Relaxed structures: Hf3GaC2

One point defect at a time was put into Hf3GaC2: Ga-on-C antisite; Ga-on-Hf antisite (6-fold site); N interstitial. The perfect cell has 36 atoms. Its lattice was held, and the atoms relaxed.

A neutral Ga-on-C antisite in Hf3GaC2 (P63/mmc), 36-atom cell, relaxed in r2SCAN:
{"group": "P31m", "cell": {"a": 5.701, "c": 19.189}, "sites": [["C", "1a", 0, 0, 0.0711], ["C", "2b", "1/3", "2/3", 0.0708], ["C", "2b", "1/3", "2/3", 0.4295], ["C", "3c", 0, 0.3335, 0.5759], ["C", "3c", 0, 0.3339, 0.9274], ["Ga", "1a", 0, 0, 0.422], ["Ga", "3c", 0, 0.6725, 0.7519], ["Ga", "3c", 0, 0.687, 0.2463], ["Hf", "1a", 0, 0, 0.6353], ["Hf", "1a", 0, 0, 0.8672], ["Hf", "2b", "1/3", "2/3", 0.6379], ["Hf", "2b", "1/3", "2/3", 0.8665], ["Hf", "3c", 0, 0.3341, 0.1319], ["Hf", "3c", 0, 0.3785, 0.3609], ["Hf", "3c", 0, 0.6487, 0.5049], ["Hf", "3c", 0, 0.6662, 0.9992]]}

A neutral Ga-on-C antisite in Hf3GaC2 (P63/mmc), 36-atom cell, relaxed in PBEsol:
{"group": "P31m", "cell": {"a": 5.66, "c": 19.117}, "sites": [["C", "1a", 0, 0, 0.0708], ["C", "2b", "1/3", "2/3", 0.0705], ["C", "2b", "1/3", "2/3", 0.4302], ["C", "3c", 0, 0.3331, 0.5755], ["C", "3c", 0, 0.3339, 0.9278], ["Ga", "1a", 0, 0, 0.4212], ["Ga", "3c", 0, 0.6718, 0.7519], ["Ga", "3c", 0, 0.6875, 0.246], ["Hf", "1a", 0, 0, 0.6353], ["Hf", "1a", 0, 0, 0.8675], ["Hf", "2b", "1/3", "2/3", 0.6378], ["Hf", "2b", "1/3", "2/3", 0.8669], ["Hf", "3c", 0, 0.3343, 0.1316], ["Hf", "3c", 0, 0.3817, 0.3608], ["Hf", "3c", 0, 0.6487, 0.5053], ["Hf", "3c", 0, 0.6664, 0.9992]]}

A neutral Ga-on-Hf antisite (6-fold site) in Hf3GaC2 (P63/mmc), 36-atom cell, relaxed in r2SCAN:
{"group": "P-31m", "cell": {"a": 5.701, "c": 19.189}, "sites": [["C", "6k", 0, 0.3333, 0.4277], ["C", "6k", 0, 0.3362, 0.0718], ["Ga", "1a", 0, 0, 0], ["Ga", "2e", 0, 0, 0.25], ["Ga", "4h", "1/3", "2/3", 0.249], ["Hf", "1b", 0, 0, 0.5], ["Hf", "2c", "1/3", "2/3", 0], ["Hf", "2d", "1/3", "2/3", 0.5], ["Hf", "6k", 0, 0.3288, 0.8686], ["Hf", "6k", 0, 0.3333, 0.6335]]}

A neutral Ga-on-Hf antisite (6-fold site) in Hf3GaC2 (P63/mmc), 36-atom cell, relaxed in PBEsol:
{"group": "P-31m", "cell": {"a": 5.66, "c": 19.117}, "sites": [["C", "6k", 0, 0.3333, 0.428], ["C", "6k", 0, 0.3361, 0.0716], ["Ga", "1a", 0, 0, 0], ["Ga", "2e", 0, 0, 0.2501], ["Ga", "4h", "1/3", "2/3", 0.2489], ["Hf", "1b", 0, 0, 0.5], ["Hf", "2c", "1/3", "2/3", 0], ["Hf", "2d", "1/3", "2/3", 0.5], ["Hf", "6k", 0, 0.3288, 0.8689], ["Hf", "6k", 0, 0.3334, 0.6332]]}

A neutral N interstitial in Hf3GaC2 (P63/mmc), 36-atom cell, relaxed in r2SCAN:
{"group": "P-62m", "cell": {"a": 5.701, "c": 19.189}, "sites": [["C", "2e", 0, 0, 0.1779], ["C", "4h", "1/3", "2/3", 0.1773], ["C", "6i", 0, 0.3334, 0.3215], ["Ga", "3f", 0, 0.6687, 0], ["Ga", "3g", 0, 0.6301, 0.5], ["Hf", "2e", 0, 0, 0.3893], ["Hf", "4h", "1/3", "2/3", 0.3813], ["Hf", "6i", 0, 0.3335, 0.1162], ["Hf", "6i", 0, 0.6674, 0.2497], ["N", "1b", 0, 0, 0.5]]}

A neutral N interstitial in Hf3GaC2 (P63/mmc), 36-atom cell, relaxed in PBEsol:
{"group": "P-62m", "cell": {"a": 5.66, "c": 19.117}, "sites": [["C", "2e", 0, 0, 0.1781], ["C", "4h", "1/3", "2/3", 0.1775], ["C", "6i", 0, 0.3333, 0.3211], ["Ga", "3f", 0, 0.6685, 0], ["Ga", "3g", 0, 0.6276, 0.5], ["Hf", "2e", 0, 0, 0.3888], ["Hf", "4h", "1/3", "2/3", 0.3808], ["Hf", "6i", 0, 0.3335, 0.1165], ["Hf", "6i", 0, 0.6672, 0.2497], ["N", "1b", 0, 0, 0.5]]}
